Relaxed structures: Sc3InN

In Sc3InN, every Sc atom was replaced by Y or Lu. Each began in the structure of Sc3InN, and the atoms and the lattice relaxed within its symmetry.

Sc3InN (Pm-3m), relaxed in BEEF-vdW (VASP):
{"group": "Pm-3m", "cell": {"a": 4.478}, "sites": [["In", "1a", 0, 0, 0], ["N", "1b", 0.5, 0.5, 0.5], ["Sc", "3c", 0, 0.5, 0.5]]}

Sc3InN (Pm-3m), relaxed in r2SCAN+rVV10 (our DFT code):
{"group": "Pm-3m", "cell": {"a": 4.442}, "sites": [["In", "1a", 0, 0, 0], ["N", "1b", 0.5, 0.5, 0.5], ["Sc", "3c", 0, 0.5, 0.5]]}

Y3InN (Pm-3m), relaxed in WC (GPAW):
{"group": "Pm-3m", "cell": {"a": 4.757}, "sites": [["In", "1a", 0, 0, 0], ["N", "1b", 0.5, 0.5, 0.5], ["Y", "3c", 0, 0.5, 0.5]]}

Y3InN (Pm-3m), relaxed in r2SCAN+rVV10 (our DFT code):
{"group": "Pm-3m", "cell": {"a": 4.794}, "sites": [["In", "1a", 0, 0, 0], ["N", "1b", 0.5, 0.5, 0.5], ["Y", "3c", 0, 0.5, 0.5]]}

Lu3InN (Pm-3m), relaxed in r2SCAN (our DFT code):
{"group": "Pm-3m", "cell": {"a": 4.656}, "sites": [["In", "1a", 0, 0, 0], ["Lu", "3c", 0, 0.5, 0.5], ["N", "1b", 0.5, 0.5, 0.5]]}

Lu3InN (Pm-3m), relaxed in BEEF-vdW (VASP):
{"group": "Pm-3m", "cell": {"a": 4.703}, "sites": [["In", "1a", 0, 0, 0], ["Lu", "3c", 0, 0.5, 0.5], ["N", "1b", 0.5, 0.5, 0.5]]}

Lu3InN (Pm-3m), relaxed in r2SCAN+rVV10 (our DFT code):
{"group": "Pm-3m", "cell": {"a": 4.637}, "sites": [["In", "1a", 0, 0, 0], ["Lu", "3c", 0, 0.5, 0.5], ["N", "1b", 0.5, 0.5, 0.5]]}

Lu3InN (Pm-3m), relaxed in HSE06 (our DFT code):
{"group": "Pm-3m", "cell": {"a": 4.683}, "sites": [["In", "1a", 0, 0, 0], ["Lu", "3c", 0, 0.5, 0.5], ["N", "1b", 0.5, 0.5, 0.5]]}

Lu3InN (Pm-3m), held on the lattice of Sc3InN, relaxed in r2SCAN (our DFT code):
{"group": "Pm-3m", "cell": {"a": 4.455}, "sites": [["In", "1a", 0, 0, 0], ["Lu", "3c", 0, 0.5, 0.5], ["N", "1b", 0.5, 0.5, 0.5]]}

Lu3InN (Pm-3m), held on the lattice of Sc3InN, relaxed in PBEsol (our DFT code):
{"group": "Pm-3m", "cell": {"a": 4.416}, "sites": [["In", "1a", 0, 0, 0], ["Lu", "3c", 0, 0.5, 0.5], ["N", "1b", 0.5, 0.5, 0.5]]}

Lu3InN (Pm-3m), held on the lattice of Sc3InN, relaxed in BEEF-vdW (VASP):
{"group": "Pm-3m", "cell": {"a": 4.478}, "sites": [["In", "1a", 0, 0, 0], ["Lu", "3c", 0, 0.5, 0.5], ["N", "1b", 0.5, 0.5, 0.5]]}

Lu3InN (Pm-3m), held on the lattice of Sc3InN, relaxed in WC (GPAW):
{"group": "Pm-3m", "cell": {"a": 4.416}, "sites": [["In", "1a", 0, 0, 0], ["Lu", "3c", 0, 0.5, 0.5], ["N", "1b", 0.5, 0.5, 0.5]]}

Lu3InN (Pm-3m), held on the lattice of Sc3InN, relaxed in r2SCAN+rVV10 (our DFT code):
{"group": "Pm-3m", "cell": {"a": 4.442}, "sites": [["In", "1a", 0, 0, 0], ["Lu", "3c", 0, 0.5, 0.5], ["N", "1b", 0.5, 0.5, 0.5]]}

Lu3InN (Pm-3m), held on the lattice of Sc3InN, relaxed in HSE06 (our DFT code):
{"group": "Pm-3m", "cell": {"a": 4.449}, "sites": [["In", "1a", 0, 0, 0], ["Lu", "3c", 0, 0.5, 0.5], ["N", "1b", 0.5, 0.5, 0.5]]}
